Crystal record: TaMoVCrC2 (Pm)

TaMoVCrC2 was modelled from WMoCr2C2 (Pm; itself made from W2C by substitution) by replacing W by Ta, then making a 1 + 1 superlattice of Cr and V (100) planes (on the ordered crystal's own axes).

How was it computed?
r2SCAN: meta-GGA DFT (our DFT code), gave the structure
HSE06: hybrid DFT (our DFT code), relaxed for itself

Computing times, on virtual CPUs of a shared AMD EPYC server
Method | k-points | One run
r2SCAN (our DFT code) | 14×9×8 | 2.3 min on 1 CPU
r2SCAN (VASP) | 14×9×8 | not given
OFR2 (VASP) | 14×9×8 | not given
r2SCAN+rVV10 (our DFT code) | 14×9×8 | 88 s on 1 CPU
HSE06 (our DFT code) | 13×9×8 | 86 s on 8 CPUs
RPA@r2SCAN (VASP) | n/a | not given
One run is the wall time to compute the 6-atom cell from scratch, at fixed geometry with those k-points, plus any analysis of its bands, orbitals and charges, which differs between methods. The RPA's time for a cell covers about twenty starts of its program, on the primitive cell and several k-meshes, which count as one run.

The properties listed below are for a state with no moment on Cr. The formation energy's elemental references include diamond-cubic C. HSE06 tends to make a metal's bands too wide and its moments too large, so a GGA is often nearer to measurement. The density of states is a broadened average over interpolated bands, and can be 20% or more from the value at the Fermi level itself.

Where are the atoms?
data_TaMoVCrC2
_symmetry_space_group_name_H-M 'Pm'
_symmetry_Int_Tables_number 6
_cell_length_a 4.638
_cell_length_b 2.963
_cell_length_c 5.119
_cell_angle_alpha 90
_cell_angle_beta 93.89
_cell_angle_gamma 90
loop_
_atom_site_label
_atom_site_fract_x
_atom_site_fract_y
_atom_site_fract_z
C1 0.0013 0 0.9915
C2 0.5022 0.5 0.5074
V1 0.2479 0 0.3506
Cr1 0.7515 0 0.6534
Mo1 0.2532 0.5 0.8363
Ta1 0.7439 0.5 0.1608

What is known of its stability?
At 0 K, the machine-learned potential PET-OMat-S finds no imaginary vibration in a supercell of 48 atoms. The RPA's numerical error is about 5 meV per atom in a crystal with a clear gap and 15 in one without, or at times three times that, so it doesn't resolve smaller differences. Its formation energies count from magnetic elements whose own energies can be 0.1 to 0.2 eV per atom off. In RPA@r2SCAN (VASP), at the r2SCAN geometry, this crystal's formation energy from the elements is −0.345 eV/atom.

What does the calculation predict?
Formation energy (eV/atom): r2SCAN gives −0.327, HSE06 gives −0.183
Volume per atom (Å³): r2SCAN gives 11.70, HSE06 gives 11.49
Density of states within 0.4 eV of E_F (states/eV per atom): r2SCAN gives 0.63, HSE06 gives 0.47

It has no band gap in r2SCAN, and the states at the Fermi level are mainly Cr d and V d. It has none in HSE06 either.